Relaxed structures: InCrO3

Films of InCrO3 with (001) faces were cut to different thicknesses. Each has the bulk's composition, and bare surfaces. The in-plane lattice was held at the bulk's, and all atoms relaxed.

InCrO3 (Pnma), spin-polarized, not the ground state, relaxed in r2SCAN+rVV10:
{"group": "Pnma", "cell": {"a": 5.362, "b": 7.54, "c": 5.153}, "sites": [["Cr", "4a", 0, 0, 0], ["In", "4c", 0.0624, 0.25, 0.4792], ["O", "4c", 0.057, 0.75, 0.1247], ["O", "8d", 0.1954, 0.5666, 0.6915]]}

The (001) surface of InCrO3 (Pnma), 5.2 Å film, spin-polarized, not the ground state, relaxed in HSE06:
20
Lattice="5.3512 0 0 0 7.5693 0 0 0 17.58" pbc="T T F"
O 1.766 0.252 6.69
O 1.766 3.533 6.69
O 0.289 5.677 6.964
In 2.36 5.677 7.414
In 2.708 1.892 7.51
Cr 0.12 3.872 7.587
Cr 0.12 7.483 7.587
O 4.894 1.892 7.89
O 3.692 4.28 8.37
O 3.692 7.074 8.37
O 1.016 4.28 9.21
O 1.016 7.074 9.21
O 2.218 1.892 9.69
Cr 2.796 3.872 9.993
Cr 2.796 7.483 9.993
In 0.032 1.892 10.07
In 5.035 5.677 10.166
O 2.965 5.677 10.616
O 4.441 0.252 10.89
O 4.441 3.533 10.89

The (001) surface of InCrO3 (Pnma), 5.2 Å film, spin-polarized, not the ground state, relaxed in PBEsol:
20
Lattice="5.3526 0 0 0 7.5428 0 0 0 17.58" pbc="T T F"
O 1.677 0.265 6.646
O 1.677 3.506 6.646
O 0.283 5.657 7.084
In 2.46 5.657 7.153
In 2.746 1.886 7.506
Cr 0.152 3.859 7.651
Cr 0.152 7.455 7.651
O 4.966 1.886 7.896
O 3.649 4.15 8.263
O 3.649 7.164 8.263
O 0.973 4.15 9.317
O 0.973 7.164 9.317
O 2.29 1.886 9.684
Cr 2.828 3.859 9.929
Cr 2.828 7.455 9.929
In 0.069 1.886 10.074
In 5.136 5.657 10.427
O 2.959 5.657 10.496
O 4.353 0.265 10.934
O 4.353 3.506 10.934

The (001) surface of InCrO3 (Pnma), 5.2 Å film, spin-polarized, not the ground state, relaxed in r2SCAN:
20
Lattice="5.3721 0 0 0 7.5719 0 0 0 17.58" pbc="T T F"
O 1.762 0.249 6.675
O 1.762 3.536 6.675
O 0.28 5.679 6.973
In 2.384 5.679 7.365
In 2.731 1.893 7.512
Cr 0.123 3.871 7.592
Cr 0.123 7.486 7.592
O 4.931 1.893 7.889
O 3.697 4.262 8.354
O 3.697 7.096 8.354
O 1.011 4.262 9.226
O 1.011 7.096 9.226
O 2.245 1.893 9.691
Cr 2.809 3.871 9.988
Cr 2.809 7.486 9.988
In 0.044 1.893 10.068
In 5.07 5.679 10.215
O 2.966 5.679 10.607
O 4.448 0.249 10.905
O 4.448 3.536 10.905

The (001) surface of InCrO3 (Pnma), 5.2 Å film, spin-polarized, not the ground state, relaxed in r2SCAN+rVV10:
20
Lattice="5.3625 0 0 0 7.5395 0 0 0 17.58" pbc="T T F"
O 1.764 0.245 6.674
O 1.764 3.525 6.674
O 0.269 5.655 6.968
In 2.377 5.655 7.369
In 2.729 1.885 7.517
Cr 0.12 3.853 7.588
Cr 0.12 7.456 7.588
O 4.926 1.885 7.888
O 3.691 4.242 8.361
O 3.691 7.067 8.361
O 1.01 4.242 9.219
O 1.01 7.067 9.219
O 2.245 1.885 9.692
Cr 2.801 3.853 9.992
Cr 2.801 7.456 9.992
In 0.047 1.885 10.063
In 5.059 5.655 10.211
O 2.95 5.655 10.612
O 4.445 0.245 10.906
O 4.445 3.525 10.906

The (001) surface of InCrO3 (Pnma), 7.7 Å film, spin-polarized, not the ground state, relaxed in HSE06:
30
Lattice="5.3512 0 0 0 7.5693 0 0 0 20.1595" pbc="T T F"
O 1.865 0.211 6.68
O 1.865 3.573 6.68
O 0.366 5.677 6.999
In 2.832 1.892 7.397
In 2.464 5.677 7.414
Cr 0.174 3.85 7.563
Cr 0.174 7.504 7.563
O 4.981 1.892 7.811
O 3.769 4.319 8.479
O 3.769 7.035 8.479
O 0.99 4.222 9.218
O 0.99 7.132 9.218
O 2.36 1.892 9.45
In 5.004 5.677 9.985
Cr 2.676 0 10.08
Cr 2.676 3.785 10.08
In 0.347 1.892 10.174
O 2.991 5.677 10.709
O 4.361 0.437 10.942
O 4.361 3.348 10.942
O 1.582 0.534 11.681
O 1.582 3.25 11.681
O 0.37 5.677 12.349
Cr 5.177 0.066 12.597
Cr 5.177 3.719 12.597
In 2.888 1.892 12.746
In 2.519 5.677 12.763
O 4.985 1.892 13.16
O 3.487 3.996 13.48
O 3.487 7.358 13.48

The (001) surface of InCrO3 (Pnma), 7.7 Å film, spin-polarized, not the ground state, relaxed in PBEsol:
30
Lattice="5.3526 0 0 0 7.5428 0 0 0 20.1595" pbc="T T F"
O 1.848 0.211 6.662
O 1.848 3.56 6.662
O 0.355 5.657 7.012
In 2.527 5.657 7.339
In 2.869 1.886 7.408
Cr 0.201 3.841 7.569
Cr 0.201 7.473 7.569
O 5.034 1.886 7.819
O 3.778 4.278 8.485
O 3.778 7.036 8.485
O 0.994 4.177 9.227
O 0.994 7.138 9.227
O 2.402 1.886 9.472
In 5.014 5.657 10.026
Cr 2.676 0 10.08
In 0.339 1.886 10.133
Cr 2.676 3.771 10.08
O 2.95 5.657 10.688
O 4.358 0.405 10.933
O 4.358 3.366 10.933
O 1.574 0.507 11.675
O 1.574 3.265 11.675
O 0.318 5.657 12.34
Cr 5.152 0.07 12.59
Cr 5.152 3.702 12.59
In 2.826 1.886 12.821
In 2.484 5.657 12.752
O 4.998 1.886 13.147
O 3.505 3.983 13.498
O 3.505 7.331 13.498

The (001) surface of InCrO3 (Pnma), 7.7 Å film, spin-polarized, not the ground state, relaxed in r2SCAN:
30
Lattice="5.3721 0 0 0 7.5719 0 0 0 20.1595" pbc="T T F"
O 1.875 0.212 6.671
O 1.875 3.574 6.671
O 0.366 5.679 6.987
In 2.867 1.893 7.403
In 2.491 5.679 7.391
Cr 0.185 3.853 7.556
Cr 0.185 7.505 7.556
O 5.027 1.893 7.833
O 3.79 4.313 8.478
O 3.79 7.045 8.478
O 0.996 4.217 9.218
O 0.996 7.141 9.218
O 2.384 1.893 9.456
In 5.026 5.679 10.007
Cr 2.686 0 10.08
Cr 2.686 3.786 10.08
In 0.346 1.893 10.152
O 2.988 5.679 10.703
O 4.376 0.431 10.942
O 4.376 3.355 10.942
O 1.582 0.527 11.682
O 1.582 3.259 11.682
O 0.345 5.679 12.326
Cr 5.187 0.067 12.603
Cr 5.187 3.719 12.603
In 2.881 1.893 12.769
In 2.505 5.679 12.757
O 5.006 1.893 13.172
O 3.497 3.998 13.489
O 3.497 7.359 13.489

The (001) surface of InCrO3 (Pnma), 7.7 Å film, spin-polarized, not the ground state, relaxed in r2SCAN+rVV10:
30
Lattice="5.3625 0 0 0 7.5395 0 0 0 20.1595" pbc="T T F"
O 1.875 0.208 6.674
O 1.875 3.562 6.674
O 0.353 5.655 6.984
In 2.864 1.885 7.412
In 2.485 5.655 7.397
Cr 0.181 3.837 7.557
Cr 0.181 7.472 7.557
O 5.023 1.885 7.847
O 3.782 4.29 8.481
O 3.782 7.02 8.481
O 0.994 4.198 9.217
O 0.994 7.111 9.217
O 2.382 1.885 9.46
In 5.021 5.655 10.017
Cr 2.681 0 10.08
In 0.341 1.885 10.142
Cr 2.681 3.77 10.08
O 2.98 5.655 10.699
O 4.369 0.429 10.943
O 4.369 3.341 10.943
O 1.58 0.52 11.678
O 1.58 3.25 11.678
O 0.34 5.655 12.312
Cr 5.182 0.067 12.602
Cr 5.182 3.703 12.602
In 2.498 5.655 12.748
In 2.877 1.885 12.763
O 5.009 1.885 13.176
O 3.488 3.978 13.486
O 3.488 7.332 13.486

The (001) surface of InCrO3 (Pnma), 10.3 Å film, spin-polarized, not the ground state, relaxed in HSE06:
40
Lattice="5.3512 0 0 0 7.5693 0 0 0 22.7389" pbc="T T F"
O 1.842 0.207 6.682
O 1.842 3.578 6.682
O 0.344 5.677 7.018
In 2.793 1.892 7.414
In 2.444 5.677 7.414
Cr 0.148 3.847 7.562
Cr 0.148 7.507 7.562
O 4.944 1.892 7.806
O 3.742 4.318 8.488
O 3.742 7.036 8.488
O 0.931 4.171 9.234
O 0.931 7.183 9.234
O 2.315 1.892 9.463
In 4.95 5.677 9.966
In 0.265 1.892 10.133
Cr 2.651 3.788 10.092
Cr 2.651 7.566 10.092
O 2.916 5.677 10.729
O 4.281 0.52 11.051
O 4.281 3.265 11.051
O 1.606 0.52 11.688
O 1.606 3.265 11.688
O 0.241 5.677 12.01
In 2.941 1.892 12.606
Cr 5.327 3.788 12.647
Cr 5.327 7.566 12.647
In 2.274 5.677 12.773
O 4.991 1.892 13.276
O 3.606 4.171 13.505
O 3.606 7.183 13.505
O 1.066 4.318 14.25
O 1.066 7.036 14.25
O 2.269 1.892 14.932
Cr 2.823 3.847 15.177
Cr 2.823 7.507 15.177
In 0.118 1.892 15.325
In 5.119 5.677 15.324
O 3.02 5.677 15.721
O 4.517 0.207 16.057
O 4.517 3.578 16.057

The (001) surface of InCrO3 (Pnma), 10.3 Å film, spin-polarized, not the ground state, relaxed in PBEsol:
40
Lattice="5.3526 0 0 0 7.5428 0 0 0 22.7389" pbc="T T F"
O 1.822 0.21 6.664
O 1.822 3.561 6.664
O 0.338 5.657 7.039
In 2.507 5.657 7.322
In 2.829 1.886 7.424
Cr 0.173 3.833 7.566
Cr 0.173 7.481 7.566
O 4.986 1.886 7.795
O 3.744 4.279 8.495
O 3.744 7.036 8.495
O 0.914 4.117 9.257
O 0.914 7.197 9.257
O 2.346 1.886 9.477
In 4.935 5.657 9.967
In 0.25 1.886 10.122
Cr 2.643 3.776 10.086
Cr 2.643 7.538 10.086
O 2.882 5.657 10.715
O 4.254 0.508 11.07
O 4.254 3.263 11.07
O 1.578 0.508 11.669
O 1.578 3.263 11.669
O 0.205 5.657 12.024
In 2.927 1.886 12.617
Cr 5.319 3.776 12.653
Cr 5.319 7.538 12.653
In 2.259 5.657 12.772
O 5.022 1.886 13.262
O 3.591 4.117 13.481
O 3.591 7.197 13.481
O 1.067 4.279 14.244
O 1.067 7.036 14.244
O 2.31 1.886 14.944
Cr 2.85 3.833 15.173
Cr 2.85 7.481 15.173
In 0.152 1.886 15.315
In 5.183 5.657 15.417
O 3.015 5.657 15.7
O 4.498 0.21 16.075
O 4.498 3.561 16.075

The (001) surface of InCrO3 (Pnma), 10.3 Å film, spin-polarized, not the ground state, relaxed in r2SCAN:
40
Lattice="5.3721 0 0 0 7.5719 0 0 0 22.7389" pbc="T T F"
O 1.849 0.208 6.669
O 1.849 3.578 6.669
O 0.343 5.679 7.008
In 2.824 1.893 7.415
In 2.468 5.679 7.381
Cr 0.155 3.847 7.553
Cr 0.155 7.511 7.553
O 4.982 1.893 7.811
O 3.756 4.313 8.484
O 3.756 7.045 8.484
O 0.927 4.163 9.237
O 0.927 7.195 9.237
O 2.334 1.893 9.463
In 4.956 5.679 9.962
In 0.264 1.893 10.127
Cr 2.657 3.79 10.088
Cr 2.657 7.568 10.088
O 2.915 5.679 10.728
O 4.287 0.518 11.055
O 4.287 3.268 11.055
O 1.601 0.518 11.684
O 1.601 3.268 11.684
O 0.229 5.679 12.011
In 2.95 1.893 12.612
Cr 5.343 3.79 12.651
Cr 5.343 7.568 12.651
In 2.27 5.679 12.777
O 5.02 1.893 13.276
O 3.613 4.163 13.502
O 3.613 7.195 13.502
O 1.07 4.313 14.255
O 1.07 7.045 14.255
O 2.296 1.893 14.928
Cr 2.841 3.847 15.186
Cr 2.841 7.511 15.186
In 0.138 1.893 15.324
In 5.154 5.679 15.358
O 3.029 5.679 15.73
O 4.535 0.208 16.07
O 4.535 3.578 16.07

The (001) surface of InCrO3 (Pnma), 10.3 Å film, spin-polarized, not the ground state, relaxed in r2SCAN+rVV10:
40
Lattice="5.3625 0 0 0 7.5395 0 0 0 22.7389" pbc="T T F"
O 1.847 0.205 6.675
O 1.847 3.564 6.675
O 0.334 5.655 7.009
In 2.823 1.885 7.426
In 2.462 5.655 7.387
Cr 0.153 3.829 7.557
Cr 0.153 7.48 7.557
O 4.978 1.885 7.826
O 3.75 4.29 8.489
O 3.75 7.019 8.489
O 0.926 4.145 9.239
O 0.926 7.164 9.239
O 2.333 1.885 9.469
In 4.946 5.655 9.966
In 0.263 1.885 10.126
Cr 2.652 3.774 10.09
Cr 2.652 7.536 10.09
O 2.907 5.655 10.729
O 4.28 0.512 11.055
O 4.28 3.257 11.055
O 1.599 0.512 11.684
O 1.599 3.257 11.684
O 0.226 5.655 12.01
In 2.945 1.885 12.613
Cr 5.333 3.774 12.649
Cr 5.333 7.536 12.649
In 2.265 5.655 12.772
O 5.015 1.885 13.27
O 3.607 4.145 13.5
O 3.607 7.164 13.5
O 1.068 4.29 14.25
O 1.068 7.019 14.25
O 2.297 1.885 14.913
Cr 2.834 3.829 15.182
Cr 2.834 7.48 15.182
In 0.142 1.885 15.313
In 5.143 5.655 15.352
O 3.015 5.655 15.73
O 4.529 0.205 16.064
O 4.529 3.564 16.064
